Relaxed structures: VAu

In VAu, every Au atom was replaced by Zn, Ag, Cd or Hg. Each began in the structure of VAu, and the atoms and the lattice relaxed within its symmetry.

VAu (P21/m), relaxed in PBEsol (VASP):
{"group": "P2_1/m", "cell": {"a": 2.731, "b": 2.742, "c": 8.08, "beta": 92.77}, "sites": [["Au", "2e", 0.2704, 0.25, 0.6429], ["V", "2e", 0.1914, 0.25, 0.1129]]}

VHg (P21/m), held on the lattice of VAu, spin-polarized, relaxed in PBEsol (VASP):
{"group": "P2_1/m", "cell": {"a": 2.731, "b": 2.742, "c": 8.08, "beta": 92.77}, "sites": [["Hg", "2e", 0.275, 0.25, 0.6454], ["V", "2e", 0.179, 0.25, 0.1032]]}
